Relaxed structures: RhAg8

One point defect at a time was put into RhAg8: Ag vacancy (next to 10 Ag and 2 Rh); Ag vacancy (next to 11 Ag and 1 Rh). The perfect cell has 27 atoms. Its lattice was held, and the atoms relaxed.

A neutral Ag vacancy (next to 10 Ag and 2 Rh) in RhAg8 (I4/mmm), 27-atom cell, relaxed in r2SCAN:
{"group": "Fmm2", "cell": {"a": 12.154, "b": 12.295, "c": 12.154}, "sites": [["Ag", "4a", 0, 0, 0.6658], ["Ag", "8c", 0, 0.1652, 0.164], ["Ag", "8c", 0, 0.1664, 0.8365], ["Ag", "8d", 0.1547, 0, 0.4952], ["Ag", "8d", 0.1637, 0, 0.1665], ["Ag", "8d", 0.1684, 0, 0.8351], ["Ag", "16e", 0.1608, 0.1644, 0.3346], ["Ag", "16e", 0.1662, 0.1663, 0.666], ["Ag", "16e", 0.1666, 0.1655, 0.9995], ["Rh", "4a", 0, 0, 0.9991], ["Rh", "8c", 0, 0.1698, 0.5023]]}

A neutral Ag vacancy (next to 10 Ag and 2 Rh) in RhAg8 (I4/mmm), 27-atom cell, relaxed in PBEsol:
{"group": "Fmm2", "cell": {"a": 12.021, "b": 12.141, "c": 12.021}, "sites": [["Ag", "4a", 0, 0, 0.3342], ["Ag", "8c", 0, 0.1653, 0.8356], ["Ag", "8c", 0, 0.1665, 0.1639], ["Ag", "8d", 0.1562, 0, 0.5042], ["Ag", "8d", 0.164, 0, 0.8335], ["Ag", "8d", 0.1681, 0, 0.1651], ["Ag", "16e", 0.1614, 0.1646, 0.6655], ["Ag", "16e", 0.1662, 0.1664, 0.3339], ["Ag", "16e", 0.1666, 0.1656, 0.0004], ["Rh", "4a", 0, 0, 0.0006], ["Rh", "8c", 0, 0.1691, 0.4983]]}

A neutral Ag vacancy (next to 11 Ag and 1 Rh) in RhAg8 (I4/mmm), 27-atom cell, relaxed in r2SCAN:
{"group": "Imm2", "cell": {"a": 8.594, "b": 12.295, "c": 8.594}, "sites": [["Ag", "2a", 0, 0, 0.6668], ["Ag", "4c", 0.1646, 0.5, 0.1639], ["Ag", "4c", 0.1667, 0.5, 0.8363], ["Ag", "4c", 0.1696, 0.5, 0.4995], ["Ag", "4d", 0, 0.3315, 0.3304], ["Ag", "4d", 0, 0.334, 0.6695], ["Ag", "8e", 0.1619, 0.1625, 0.1663], ["Ag", "8e", 0.1647, 0.1675, 0.8356], ["Ag", "8e", 0.1683, 0.1658, 0.4992], ["Rh", "2a", 0, 0, 0.996], ["Rh", "4d", 0, 0.3331, 0.0013]]}

A neutral Ag vacancy (next to 11 Ag and 1 Rh) in RhAg8 (I4/mmm), 27-atom cell, relaxed in PBEsol:
{"group": "Imm2", "cell": {"a": 8.5, "b": 12.141, "c": 8.5}, "sites": [["Ag", "2a", 0, 0, 0.3334], ["Ag", "4c", 0.1648, 0.5, 0.8357], ["Ag", "4c", 0.1671, 0.5, 0.1641], ["Ag", "4c", 0.1693, 0.5, 0.5004], ["Ag", "4d", 0, 0.3318, 0.6693], ["Ag", "4d", 0, 0.3339, 0.3307], ["Ag", "8e", 0.1623, 0.1629, 0.8336], ["Ag", "8e", 0.165, 0.1675, 0.1648], ["Ag", "8e", 0.1679, 0.1657, 0.5008], ["Rh", "2a", 0, 0, 0.0028], ["Rh", "4d", 0, 0.3331, 0.9987]]}
